Relaxed structures: MgIn2S4

In MgIn2S4, one Mg atom in 4 was replaced by Na or Ag. All runs used one cell of 28 atoms, in which the atoms and the lattice relaxed.

MgIn2S4 (I41/amd), relaxed in PBEsol:
{"group": "I4_1/amd", "origin": 2, "cell": {"a": 7.61, "c": 10.751}, "sites": [["In", "8c", 0, 0, 0], ["Mg", "4b", 0, 0.25, 0.375], ["S", "16h", 0, 0.0147, 0.7572]]}

MgIn2S4 (I41/amd), relaxed in r2SCAN:
{"group": "I4_1/amd", "origin": 2, "cell": {"a": 7.64, "c": 10.796}, "sites": [["In", "8c", 0, 0, 0], ["Mg", "4b", 0, 0.25, 0.375], ["S", "16h", 0, 0.0142, 0.757]]}

Na substituting for Mg in MgIn2S4 (I41/amd), 1 in 4, spin-polarized, relaxed in PBEsol:
{"group": "P-4m2", "cell": {"a": 7.589, "c": 10.989}, "sites": [["In", "4j", 0, 0.2533, 0.8776], ["In", "4k", 0.2505, 0.5, 0.6304], ["Mg", "1b", 0.5, 0.5, 0], ["Mg", "2g", 0, 0.5, 0.2496], ["Na", "1d", 0, 0, 0.5], ["S", "4j", 0, 0.2364, 0.1158], ["S", "4j", 0, 0.2719, 0.6438], ["S", "4k", 0.2402, 0.5, 0.8703], ["S", "4k", 0.2625, 0.5, 0.3857]]}

Na substituting for Mg in MgIn2S4 (I41/amd), 1 in 4, spin-polarized, relaxed in r2SCAN:
{"group": "P-4m2", "cell": {"a": 7.644, "c": 10.976}, "sites": [["In", "4j", 0, 0.2535, 0.878], ["In", "4k", 0.2515, 0.5, 0.6307], ["Mg", "1b", 0.5, 0.5, 0], ["Mg", "2g", 0, 0.5, 0.2495], ["Na", "1d", 0, 0, 0.5], ["S", "4j", 0, 0.2359, 0.1172], ["S", "4j", 0, 0.2734, 0.6428], ["S", "4k", 0.2396, 0.5, 0.8717], ["S", "4k", 0.2627, 0.5, 0.3845]]}

Ag substituting for Mg in MgIn2S4 (I41/amd), 1 in 4, relaxed in PBEsol:
{"group": "P-4m2", "cell": {"a": 7.581, "c": 10.817}, "sites": [["Ag", "1d", 0, 0, 0.5], ["In", "4j", 0, 0.2505, 0.875], ["In", "4k", 0.2505, 0.5, 0.6263], ["Mg", "1b", 0.5, 0.5, 0], ["Mg", "2g", 0, 0.5, 0.2505], ["S", "4j", 0, 0.2363, 0.117], ["S", "4j", 0, 0.264, 0.6334], ["S", "4k", 0.2369, 0.5, 0.868], ["S", "4k", 0.2641, 0.5, 0.3834]]}

Ag substituting for Mg in MgIn2S4 (I41/amd), 1 in 4, relaxed in r2SCAN:
{"group": "P-4m2", "cell": {"a": 7.616, "c": 10.883}, "sites": [["Ag", "1d", 0, 0, 0.5], ["In", "4j", 0, 0.251, 0.8759], ["In", "4k", 0.2518, 0.5, 0.6271], ["Mg", "1b", 0.5, 0.5, 0], ["Mg", "2g", 0, 0.5, 0.2503], ["S", "4j", 0, 0.2365, 0.1175], ["S", "4j", 0, 0.2659, 0.6352], ["S", "4k", 0.2379, 0.5, 0.8687], ["S", "4k", 0.2631, 0.5, 0.3836]]}
